Orthorhombic PbSiS2F2 from first principles

The starting structure is that of SbOF (Pnma), with Sb replaced by equal parts of Pb and Si and O replaced by S in one ordered arrangement.

rev-vdW-DF2: plane-wave DFT (VASP), gave the structure
LDA: plane-wave DFT (GPAW), at the rev-vdW-DF2 geometry

Computing times, on virtual CPUs of a shared server
Method | k-points | One run
rev-vdW-DF2 (VASP) | 5×3×4 | not given
LDA (GPAW) | 5×3×4 | 2.4 min on 2 CPUs
One run is the wall time to compute the 12-atom cell from scratch, at fixed geometry with those k-points, plus any analysis of its bands, orbitals and charges, which differs between methods.

A machine-learned potential finds that this structure, once disturbed, distorts and gains at least 229 meV per atom. Spin-orbit coupling is left out of the properties listed below, though the crystal holds Pb. The formation energy's elemental references include the S8 molecule.

The crystal is orthorhombic (Pmn21). Its primitive cell in POSCAR format:
PbSiS2F2
1.0
4.6931 0 0
0 9.2841 0
0 0 5.6659
F Si S Pb
4 2 4 2
Direct
0.5 0.146 0.828
0.5 0.4438 0.8185
0 0.854 0.328
0 0.5562 0.3185
0.5 0.2974 0.6656
0 0.7026 0.1656
0 0.2544 0.7057
0 0.6867 0.796
0.5 0.7456 0.2057
0.5 0.3133 0.296
0 0.1593 0.1863
0.5 0.8407 0.6863

Property | Method and value
Band gap (eV) | rev-vdW-DF2 gives 1.59, LDA gives 1.50
Formation energy (eV/atom) | rev-vdW-DF2 gives −1.504
Volume per atom (Å³) | rev-vdW-DF2 gives 20.57
Harmonic-mean electron mass (m_e) | LDA gives 1.895
Harmonic-mean hole mass (m_e) | LDA gives 1.35

In rev-vdW-DF2 the gap is indirect; the valence edge is mainly S p; the conduction edge is mainly Pb p and S p. Local-orbital rev-vdW-DF2 in the program CP2K has no result, as it failed a test of convergence. TASK in the program GPAW has no result, as it didn't converge within the allowed steps.